Relaxed structures: Pb3O4

In Pb3O4, one Pb atom in 12 (site 2 of 2) was replaced by Ga or Ge. All runs used one cell of 28 atoms, in which the atoms and the lattice relaxed.

Pb3O4 (Pbam), relaxed in LDA (CP2K):
{"group": "Pbam", "cell": {"a": 6.739, "b": 9.699, "c": 3.374}, "sites": [["O", "4g", 0.1504, 0.193, 0], ["O", "4h", 0.1603, 0.909, 0.5], ["Pb", "2a", 0, 0, 0], ["Pb", "4h", 0.0033, 0.6874, 0.5]]}

Ga substituting for Pb (site 2 of 2) in Pb3O4 (Pbam), 1 in 12, relaxed in r2SCAN (our DFT code):
28
Lattice="0 0 6.9571 7.0904 -0.1214 3.4786 -0.1796 9.8986 0" pbc="T T T"
Pb 0.236 3.108 1.739
O 2.432 3.876 1.739
Pb 3.177 7.962 1.739
O 0.868 8.915 1.739
O 1.274 1.877 3.484
Pb 3.285 4.891 3.495
O 2.21 6.763 3.459
O 5.739 7.901 3.469
Pb -0.138 9.879 3.475
O 4.532 3.132 3.569
O 6.07 0.864 5.218
Pb 3.945 1.703 5.218
Ga 0.878 2.483 5.218
O 1.937 4.043 5.218
O 4.291 5.795 5.218
Pb 6.662 6.719 5.218
Pb 3.11 7.954 5.218
O 0.867 8.952 5.218
O 4.532 3.132 6.866
Pb 3.285 4.891 6.941
O 1.274 1.877 6.952
O 2.21 6.763 6.977
O 5.739 7.901 6.966
Pb -0.138 9.879 6.961
O 6.337 1.289 8.696
Pb 3.928 1.889 8.696
O 4.341 5.84 8.696
Pb 6.6 6.621 8.696

Ga substituting for Pb (site 2 of 2) in Pb3O4 (Pbam), 1 in 12, relaxed in PBEsol (our DFT code):
28
Lattice="0 0 6.9496 6.9216 -0.1308 3.4748 -0.1881 9.9165 0" pbc="T T T"
Pb 0.087 3.134 1.737
O 2.312 3.888 1.737
Pb 3.211 7.962 1.737
O 0.897 8.975 1.737
O 1.201 1.906 3.474
Pb 3.2 4.889 3.49
O 2.15 6.8 3.455
O 5.61 7.907 3.473
Pb -0.143 9.902 3.472
O 4.415 3.083 3.573
O 5.883 0.831 5.212
Pb 3.758 1.669 5.212
Ga 0.779 2.506 5.212
O 1.797 4.093 5.212
O 4.238 5.779 5.212
Pb 6.622 6.735 5.212
Pb 3.145 7.955 5.212
O 0.884 8.996 5.212
O 4.415 3.083 6.851
Pb 3.2 4.889 6.935
O 1.201 1.906 6.95
O 2.15 6.8 6.969
O 5.61 7.907 6.951
Pb -0.143 9.902 6.953
O 6.12 1.21 8.687
Pb 3.707 1.872 8.687
O 4.285 5.819 8.687
Pb 6.572 6.645 8.687

Ga substituting for Pb (site 2 of 2) in Pb3O4 (Pbam), 1 in 12, relaxed in LDA (CP2K):
28
Lattice="0 0 6.8224 6.8282 -0.1046 3.4112 -0.1532 9.679 0" pbc="T T T"
Pb 0.103 3.091 1.706
O 2.296 3.822 1.706
Pb 3.168 7.819 1.706
O 0.9 8.75 1.706
O 1.17 1.866 3.391
Pb 3.194 4.794 3.419
O 2.151 6.662 3.389
O 5.561 7.72 3.407
Pb -0.119 9.655 3.404
O 4.378 3.015 3.496
O 5.804 0.834 5.117
Pb 3.724 1.636 5.117
Ga 0.767 2.472 5.117
O 1.854 4.01 5.117
O 4.203 5.662 5.117
Pb 6.541 6.563 5.117
Pb 3.11 7.803 5.117
O 0.89 8.772 5.117
O 4.378 3.015 6.738
O 1.17 1.866 6.842
Pb 3.194 4.794 6.814
O 2.151 6.662 6.845
O 5.561 7.72 6.826
Pb -0.119 9.655 6.83
O 6.025 1.17 8.528
Pb 3.663 1.823 8.528
O 4.256 5.697 8.528
Pb 6.495 6.478 8.528

Ge substituting for Pb (site 2 of 2) in Pb3O4 (Pbam), 1 in 12, relaxed in r2SCAN (our DFT code):
28
Lattice="0 0 6.8629 6.9969 -0.0218 3.4315 -0.0323 9.9279 0" pbc="T T T"
O 2.408 4.034 1.716
Pb 3.426 8.048 1.716
O 1.119 9.02 1.716
Pb 3.473 4.97 3.436
O 2.436 6.869 3.431
O 5.939 8.003 3.435
Pb 0.014 9.889 3.42
O 4.528 3.078 3.473
O 0.954 1.94 3.632
O 5.999 0.9 5.147
Pb 3.426 1.935 5.147
Ge 0.041 2.698 5.147
Pb 6.944 3.077 5.147
O 2.42 4.071 5.147
O 4.591 5.903 5.147
Pb 6.889 6.786 5.147
Pb 3.415 8.053 5.147
O 1.064 9.012 5.147
O 0.954 1.94 6.663
O 4.528 3.078 6.822
Pb 3.473 4.97 6.858
O 2.436 6.869 6.863
O 5.939 8.003 6.859
Pb 0.014 9.889 6.875
O 5.968 1.016 8.579
Pb 3.633 1.934 8.579
O 4.559 5.901 8.579
Pb 6.883 6.729 8.579

Ge substituting for Pb (site 2 of 2) in Pb3O4 (Pbam), 1 in 12, relaxed in PBEsol (our DFT code):
28
Lattice="0 0 6.8575 6.8492 -0.0203 3.4288 -0.0295 9.9012 0" pbc="T T T"
O 2.315 4.033 1.714
Pb 0.012 6.802 1.714
O 1.128 9.015 1.714
Pb 3.395 4.948 3.436
O 2.374 6.864 3.429
O 5.805 7.971 3.433
Pb 0.006 9.873 3.419
O 4.44 3.045 3.474
O 0.934 1.957 3.616
O 5.81 0.888 5.143
Pb 3.291 1.895 5.143
Ge 0.007 2.729 5.143
Pb 6.693 3.088 5.143
O 2.299 4.065 5.143
O 4.531 5.855 5.143
Pb -0.001 6.744 5.143
Pb 3.443 8.029 5.143
O 1.08 9.001 5.143
O 0.934 1.957 6.67
O 4.44 3.045 6.812
Pb 3.395 4.948 6.851
O 2.374 6.864 6.857
O 5.805 7.971 6.854
Pb 0.006 9.873 6.867
O 5.803 1.004 8.572
Pb 3.478 1.92 8.572
O 4.496 5.868 8.572
Pb 3.456 8.022 8.572

Ge substituting for Pb (site 2 of 2) in Pb3O4 (Pbam), 1 in 12, relaxed in LDA (CP2K):
28
Lattice="0 0 6.7157 6.7678 -0.037 3.3578 -0.0537 9.6448 0" pbc="T T T"
O 2.285 3.899 1.679
O 1.064 8.779 1.679
O 4.392 2.957 3.4
Pb 3.325 4.799 3.366
O 2.307 6.672 3.355
O 5.694 7.751 3.359
Pb -0.025 9.629 3.354
O 0.959 1.916 3.523
O 5.752 0.868 5.037
Pb 3.33 1.79 5.037
Ge 0.102 2.748 5.037
Pb 6.688 3.029 5.037
O 2.247 3.913 5.037
O 4.417 5.695 5.037
Pb 6.708 6.578 5.037
Pb 3.325 7.831 5.037
O 1.029 8.764 5.037
O 0.959 1.916 6.551
O 4.392 2.957 6.673
Pb 3.325 4.799 6.708
O 2.307 6.672 6.718
O 5.694 7.751 6.714
Pb -0.025 9.629 6.72
O 5.759 0.972 8.395
Pb 3.496 1.814 8.395
O 4.4 5.707 8.395
Pb 6.688 6.501 8.395
Pb 3.349 7.823 8.395
